Relaxed structures: Pb4SnS4Te

One point defect at a time was put into Pb4SnS4Te: Pb vacancy (site 1 of 4); Te interstitial. The perfect cell has 30 atoms. Its lattice was held, and the atoms relaxed.

A neutral Pb vacancy (site 1 of 4) in Pb4SnS4Te (Cm), 30-atom cell, relaxed in PBEsol (VASP):
29
Lattice="-6.3418 -3.6614 0 0 7.3229 0 2.1139 -1.2205 -17.2344" pbc="T T T"
Te -4.145 -0.048 -15.409
Te -0.03 -0.002 -15.316
Te -2.127 3.688 -15.316
Sn -4.292 -2.443 -13.574
Sn -2.144 1.277 -13.574
Sn 0.048 4.854 -13.601
S -0.108 2.313 -12.013
S -4.171 2.599 -12.013
S -2.028 -1.27 -11.944
Pb -0.029 -0.022 -10.269
Pb -2.109 3.698 -10.269
Pb -4.207 -0.012 -10.238
S -4.208 -2.37 -8.632
S -2.166 1.167 -8.632
S 0.068 4.843 -8.6
Pb -2.119 -1.217 -6.877
Pb -4.234 2.429 -6.873
Pb 0.007 2.452 -6.873
S -4.23 0.001 -5.353
S 0.008 0.003 -5.195
S -2.113 3.653 -5.195
Pb -4.236 -2.422 -3.488
Pb -2.135 1.218 -3.488
Pb 0.012 4.875 -3.487
S -1.998 -1.287 -1.872
S -0.124 2.384 -1.882
S -4.24 2.577 -1.882
Pb -0.01 0.013 -0.29
Pb -2.13 3.664 -0.29

A neutral Te interstitial in Pb4SnS4Te (Cm), 30-atom cell, relaxed in PBEsol (VASP):
31
Lattice="-6.3418 -3.6614 0 0 7.3229 0 2.1139 -1.2205 -17.2344" pbc="T T T"
Te -0.014 -0.111 -15.03
Te -4.335 0.062 -15.026
Te -2.024 3.729 -15.03
Sn -4.234 -2.437 -13.276
Sn -2.121 1.224 -13.276
Sn -0.003 4.884 -13.132
S -2.142 -1.204 -11.768
S -0.01 2.435 -11.739
S -4.228 2.452 -11.739
Pb -4.22 -0.005 -10.168
Pb -0.006 0.004 -10.17
Pb -2.12 3.664 -10.17
S -4.27 -2.458 -8.561
S -2.12 1.265 -8.561
S 0.028 4.866 -8.563
Pb -2.116 -1.219 -6.997
Pb -4.23 2.441 -6.99
Pb -0.002 2.443 -6.99
S -4.157 -0.041 -5.371
S -0.071 -0.042 -5.37
S -2.114 3.744 -5.37
Pb -4.354 -2.518 -3.771
Pb -2.11 1.369 -3.771
Pb 0.133 4.805 -3.763
S -2.11 -1.223 -2.804
S -4.214 2.431 -1.922
S 0.016 2.434 -1.922
Te -2.103 -1.227 -0.39
Pb -4.688 0.266 -0.05
Pb -2.09 3.102 -0.085
Pb -5.846 3.921 -0.085
